Relaxed structures: Y3NbO7

One point defect at a time was put into Y3NbO7: Y vacancy (7-fold site); Nb vacancy. The perfect cell has 44 atoms. Its lattice was held, and the atoms relaxed.

A neutral Y vacancy (7-fold site) in Y3NbO7 (C2221), 44-atom cell, spin-polarized, relaxed in r2SCAN:
43
Lattice="-7.5156 0 0 3.7578 -5.2431 7.428 -3.7578 5.2431 7.428" pbc="T T T"
O 0.175 -1.087 1.811
O -3.809 -0.469 1.867
O -2.214 1.236 3.48
O -5.336 1.328 3.613
Y -7.313 0.032 3.789
Nb -3.709 0.012 3.753
O -5.345 -1.247 3.878
O -2.685 -1.352 4.346
Y 1.769 -2.807 5.435
O -0.024 -1.509 5.484
Y -1.746 -2.903 5.573
O -3.747 0.828 5.63
Y -1.99 2.439 5.552
Y -5.551 2.458 5.618
O -3.74 3.759 5.572
O -7.549 1.308 5.652
O -5.268 -1.205 7.122
O -8.808 3.904 7.123
O -6.01 4.044 7.091
O -2.168 -1.191 7.212
Y 0.095 -0.206 7.349
Nb 0.027 -5.216 7.414
Nb -3.608 0.027 7.437
O 1.576 -3.872 7.579
O -1.331 -3.813 7.641
O -5.456 0.999 7.656
O -2.566 1.517 7.825
O -3.693 -3.901 9.235
Y -5.459 -2.496 9.29
O 0.062 -1.484 9.31
O -3.744 -0.816 9.251
O -7.663 1.234 9.254
Y -9.11 2.994 9.264
Y -1.954 -2.472 9.366
O -2.395 1.394 10.72
O -5.348 1.161 11.011
Nb -3.749 0.068 11.077
Y -7.216 -0.111 11.191
O -5.249 -1.377 11.335
O -2.368 -1.298 11.426
O -3.68 0.747 12.945
O -7.548 1.315 12.966
Y -0.361 -0.035 14.751

A neutral Y vacancy (7-fold site) in Y3NbO7 (C2221), 44-atom cell, spin-polarized, relaxed in PBEsol:
43
Lattice="-7.476 0 0 3.738 -5.2126 7.3861 -3.738 5.2126 7.3861" pbc="T T T"
Nb -3.727 -0.007 0.01
O 0.268 -1.194 1.805
O -3.792 -0.561 1.86
O -2.467 1.425 3.334
O -5.346 1.277 3.561
Y -7.226 -0.068 3.707
Nb -3.673 -0.012 3.722
O -5.221 -1.305 3.906
O -2.309 -1.131 4.266
Y 1.765 -2.879 5.431
O -7.559 1.334 5.501
Y -2.017 2.418 5.454
O -3.73 -3.912 5.56
Y -1.74 -2.816 5.613
O 0.088 -1.463 5.646
O -3.73 0.861 5.576
Y -5.552 2.388 5.574
O -3.759 3.758 5.564
O -4.852 -1.484 6.945
O -8.793 3.861 7.037
O -5.996 3.988 7.042
O -2.235 -1.261 7.199
Y -0.203 0.039 7.372
Nb -3.702 0.065 7.391
Y -4.076 5.146 7.408
O -5.475 0.869 7.503
O 1.539 -3.908 7.572
O -2.212 1.314 7.64
O -1.377 -3.84 7.665
Y -5.476 -2.402 9.16
O 0.017 -1.374 9.204
O -3.775 -0.701 9.217
Y -9.08 2.917 9.185
O -3.764 -3.776 9.26
Y -1.994 -2.432 9.316
O -7.525 1.302 9.324
O -2.369 1.356 10.677
O -5.333 1.228 10.983
Y -7.182 -0.049 11.127
Nb -3.767 0.072 11.05
O -5.264 -1.313 11.252
O -2.396 -1.303 11.382
O -3.71 0.774 12.904

A neutral Nb vacancy in Y3NbO7 (C2221), 44-atom cell, spin-polarized, relaxed in r2SCAN:
{"group": "C2", "cell": {"a": 18.184, "b": 7.516, "c": 10.486, "beta": 125.22}, "sites": [["Nb", "2a", 0, 0.7519, 0], ["Nb", "4c", 0.2349, 0.2465, 0.7409], ["O", "4c", 0.009, 0.5376, 0.8861], ["O", "4c", 0.0099, 0.0168, 0.3789], ["O", "4c", 0.0198, 0.9283, 0.8909], ["O", "4c", 0.0214, 0.5083, 0.396], ["O", "4c", 0.1207, 0.2509, 0.7027], ["O", "4c", 0.1221, 0.7447, 0.4792], ["O", "4c", 0.1247, 0.2494, 0.989], ["O", "4c", 0.1248, 0.2459, 0.2549], ["O", "4c", 0.127, 0.7479, 0.1905], ["O", "4c", 0.1309, 0.7516, 0.7601], ["O", "4c", 0.2255, 0.0609, 0.599], ["O", "4c", 0.2295, 0.5668, 0.1028], ["O", "4c", 0.2352, 0.4515, 0.6116], ["O", "4c", 0.2387, 0.9558, 0.1163], ["Y", "2a", 0, 0.2787, 0], ["Y", "2b", 0, 0.7679, 0.5], ["Y", "4c", 0.1209, 0.4831, 0.8521], ["Y", "4c", 0.1251, 0.9793, 0.3476], ["Y", "4c", 0.1296, 0.0187, 0.8601], ["Y", "4c", 0.1346, 0.5157, 0.3545], ["Y", "4c", 0.2481, 0.2149, 0.2407]]}

A neutral Nb vacancy in Y3NbO7 (C2221), 44-atom cell, spin-polarized, relaxed in PBEsol:
{"group": "C2", "cell": {"a": 18.08, "b": 7.476, "c": 10.425, "beta": 125.21}, "sites": [["Nb", "2a", 0, 0.7525, 0], ["Nb", "4c", 0.2354, 0.2471, 0.7412], ["O", "4c", 0.0092, 0.537, 0.8876], ["O", "4c", 0.0097, 0.0098, 0.3807], ["O", "4c", 0.0207, 0.9299, 0.892], ["O", "4c", 0.0225, 0.5148, 0.3922], ["O", "4c", 0.1203, 0.2517, 0.7033], ["O", "4c", 0.1237, 0.2479, 0.9876], ["O", "4c", 0.1243, 0.2466, 0.2542], ["O", "4c", 0.125, 0.7454, 0.4834], ["O", "4c", 0.1271, 0.7488, 0.1919], ["O", "4c", 0.1324, 0.7494, 0.7618], ["O", "4c", 0.2244, 0.064, 0.5965], ["O", "4c", 0.2288, 0.5648, 0.1034], ["O", "4c", 0.236, 0.4537, 0.6127], ["O", "4c", 0.2381, 0.9551, 0.1142], ["Y", "2a", 0, 0.278, 0], ["Y", "2b", 0, 0.7662, 0.5], ["Y", "4c", 0.12, 0.4827, 0.8504], ["Y", "4c", 0.1231, 0.9808, 0.3473], ["Y", "4c", 0.1285, 0.0178, 0.8556], ["Y", "4c", 0.1347, 0.5162, 0.3543], ["Y", "4c", 0.2467, 0.2122, 0.238]]}
